Crystal record: SrRhO4 (C2/c)

SrRhO4 was built from SrIrO4 (C2/c) by replacing Ir by Rh.

The geometry is from r2SCAN (VASP, 520 eV cutoff) under symmetry constraints. Single-point runs followed with the hybrid HSE06 (VASP). Values from PBEsol (VASP) follow a separate relaxation.

Computing times, on virtual CPUs of a shared Intel Xeon server
Method | k-points | One run
r2SCAN (VASP) | 7×7×7 | not given
PBEsol (VASP) | 7×7×7 | not given
HSE06 (VASP) | 4×4×4 | not given
PBEsol+DMFT (w2dynamics) | 8×6×6 | 17 min on 8 CPUs
One run is the wall time to compute the 12-atom cell from scratch, at fixed geometry with those k-points, plus any analysis of its bands, orbitals and charges, which differs between methods. DMFT's k-points and times are for primitive cells, which can have fewer atoms, and one run covers its bands and all the iterations of its loop.

The density of states is a broadened average over interpolated bands, and can be 20% or more from the value at the Fermi level itself. The spins were started parallel, and another order may lie lower.

The crystal is monoclinic (C2/c). Its primitive cell in fractional coordinates:
a, b, c = 7.092, 7.092, 4.946 Å; α, β, γ = 90.96°, 90.96°, 133.89°
O 0.7328 0.641 0.5862
O 0.2672 0.359 0.4138
O 0.359 0.2672 0.9138
O 0.641 0.7328 0.0862
O 0.8861 0.5561 0.1557
O 0.1139 0.4439 0.8443
O 0.4439 0.1139 0.3443
O 0.5561 0.8861 0.6557
Sr 0.8355 0.1645 0.25
Sr 0.1645 0.8355 0.75
Rh 0.5678 0.4322 0.25
Rh 0.4322 0.5678 0.75

Property | r2SCAN | HSE06 | PBEsol
Band gap (eV) | 0.29 | 1.22 | 0.00
Formation energy (eV/atom) | −1.491 | n/a | n/a
Spin moment per atom (μB) | 0.50 | 0.50 | 0.23
Volume per atom (Å³) | 14.93 | n/a | n/a
Density of states within 0.4 eV of E_F (states/eV per atom) | n/a | n/a | 0.72

The r2SCAN gap is so narrow that the bands may be crossed or inverted. EV93 in the program VASP disagrees on the density of states within 0.4 eV of E_F, giving 0.49 states/eV per atom. Dynamical mean-field theory (PBEsol+DMFT in w2dynamics; U = 4.5 eV and J = 0.67 eV on Rh d; a static U of 8 eV on O p) describes the paramagnet at 600 K. Such results depend on U and J, and some true Mott insulators stay metals. The paramagnet is a metal whose quasiparticles are damped, so its mass enhancement is rough. It has a mass enhancement of 1.3 and no large unscreened d moment.

At 0 K, the machine-learned potential MACE-MPA-0 finds no imaginary vibration in a supercell of 24 atoms.